Relaxed structures: InGaAl2S5O

Biaxial strain was applied to InGaAl2S5O in the (001) plane. Positive strain is tensile. Indices refer to the conventional cell of the ordered crystal (P1). The atoms and the rest of the lattice relaxed, so that the only stress is the imposed one.

InGaAl2S5O (P1), relaxed in PBEsol:
20
Lattice="1.7242 -7.0988 0.0004 -7.7575 0 -0.0003 0.566 3.9104 -6.8095" pbc="T T T"
S -2.905 -2.557 -6.25
S -3.816 0.947 -6.221
Ga 0.403 -3.7 -5.472
S 1.36 -1.599 -5.417
Ga -0.18 0.037 -5.373
S 0.585 2.134 -5.342
In -2.836 -4.421 -4.551
In -4.072 -1 -4.621
O -0.829 -3.968 -4.198
S -1.692 -0.403 -3.656
S -3.687 -2.74 -2.729
S -4.52 0.769 -2.748
S 1.606 -5.255 -1.986
S 0.761 -1.69 -1.993
Al -0.595 -6.105 -1.715
Al -1.595 -1.945 -1.74
Al -5.469 -3.211 -1.324
Al -6.297 0.361 -1.348
S -1.536 -4.11 -0.72
O -2.119 -0.527 -0.689

InGaAl2S5O (P1), -3% biaxial strain in the (001) plane, relaxed in PBEsol:
20
Lattice="1.6725 -6.8858 0.0098 -7.5247 0 -0.0046 0.5446 3.8017 -6.957" pbc="T T T"
S -2.783 -2.496 -6.376
S -3.656 0.96 -6.328
Ga 0.338 -3.581 -5.623
S 1.37 -1.536 -5.645
Ga -0.203 0.031 -5.488
S 0.599 2.093 -5.548
In -3.919 -0.963 -4.696
In -2.798 -4.289 -4.589
O -0.798 -3.814 -4.26
S -1.615 -0.387 -3.731
S -3.592 -2.655 -2.753
S -4.406 0.744 -2.786
S 1.556 -5.078 -2.091
S 0.749 -1.656 -2.098
Al -1.552 -1.918 -1.767
Al -0.603 -5.9 -1.729
Al -5.296 -3.113 -1.268
Al -6.125 0.349 -1.324
S -1.548 -4.002 -0.686
O -2.071 -0.516 -0.714

InGaAl2S5O (P1), -1.5% biaxial strain in the (001) plane, relaxed in PBEsol:
20
Lattice="1.6984 -6.9923 0.006 -7.6411 0 -0.0057 0.5524 3.8562 -6.8781" pbc="T T T"
S -2.846 -2.527 -6.312
S -3.738 0.954 -6.274
Ga 0.371 -3.639 -5.54
S 1.364 -1.567 -5.525
Ga -0.191 0.035 -5.425
S 0.592 2.115 -5.44
In -3.993 -0.98 -4.658
In -2.82 -4.355 -4.57
O -0.817 -3.891 -4.224
S -1.655 -0.395 -3.689
S -4.464 0.757 -2.767
S -3.64 -2.697 -2.741
S 1.579 -5.167 -2.039
S 0.752 -1.674 -2.047
Al -1.576 -1.933 -1.752
Al -0.602 -6.003 -1.719
Al -5.384 -3.162 -1.299
Al -6.214 0.354 -1.339
S -1.544 -4.057 -0.701
O -2.096 -0.522 -0.699

InGaAl2S5O (P1), +1.5% biaxial strain in the (001) plane, relaxed in PBEsol:
20
Lattice="1.7501 -7.2053 -0.0074 -7.8738 0 0.0082 0.5818 3.9635 -6.7478" pbc="T T T"
S -2.966 -2.589 -6.188
S -3.897 0.938 -6.166
Ga 0.432 -3.763 -5.415
S 1.352 -1.633 -5.327
Ga -0.173 0.037 -5.329
S 0.575 2.15 -5.259
In -4.162 -1.025 -4.582
In -2.847 -4.487 -4.531
O -0.836 -4.045 -4.178
S -1.728 -0.414 -3.628
S -3.735 -2.783 -2.714
S -4.574 0.779 -2.727
S 1.638 -5.341 -1.938
S 0.777 -1.704 -1.942
Al -1.605 -1.955 -1.729
Al -2.331 0.999 -1.71
Al -6.38 0.369 -1.352
Al -5.553 -3.259 -1.344
S -1.525 -4.162 -0.746
O -2.136 -0.53 -0.681

InGaAl2S5O (P1), +3% biaxial strain in the (001) plane, relaxed in PBEsol:
20
Lattice="1.776 -7.3118 -0.0189 -7.9902 0 0.0197 0.6 4.0136 -6.6916" pbc="T T T"
S -3.029 -2.622 -6.126
S -3.984 0.924 -6.106
Ga 0.459 -3.834 -5.369
S 1.343 -1.671 -5.255
Ga -0.171 0.032 -5.295
S 0.56 2.16 -5.192
In -2.855 -4.553 -4.508
In -4.262 -1.057 -4.541
O -0.84 -4.127 -4.165
S -1.76 -0.427 -3.606
S -3.785 -2.827 -2.697
S -4.625 0.787 -2.702
S 1.675 -5.425 -1.898
S 0.801 -1.714 -1.895
Al -1.604 -1.962 -1.719
Al -2.333 1.003 -1.708
Al -5.635 -3.307 -1.358
Al -6.459 0.38 -1.351
S -1.508 -4.211 -0.78
O -2.148 -0.532 -0.677

InGaAl2S5O (P1), +3% biaxial strain in the (001) plane, other dimensions held, relaxed in PBEsol:
20
Lattice="1.776 -7.3118 0.0004 -7.9902 0 -0.0003 0.5829 4.0277 -6.8094" pbc="T T T"
S -3.073 -2.615 -6.228
S -4.023 0.925 -6.212
Ga 0.445 -3.81 -5.477
Ga -0.189 0.041 -5.389
S 1.338 -1.652 -5.333
S 0.535 2.172 -5.283
In -2.871 -4.541 -4.594
In -4.26 -1.044 -4.602
O -0.862 -4.097 -4.281
S -1.762 -0.426 -3.658
S -4.628 0.803 -2.756
S -3.785 -2.826 -2.739
S 1.676 -5.425 -1.912
S 0.806 -1.715 -1.913
Al -1.607 -1.962 -1.747
Al -2.338 0.997 -1.739
Al -5.63 -3.309 -1.373
Al -6.456 0.385 -1.383
S -1.506 -4.212 -0.772
O -2.144 -0.53 -0.704
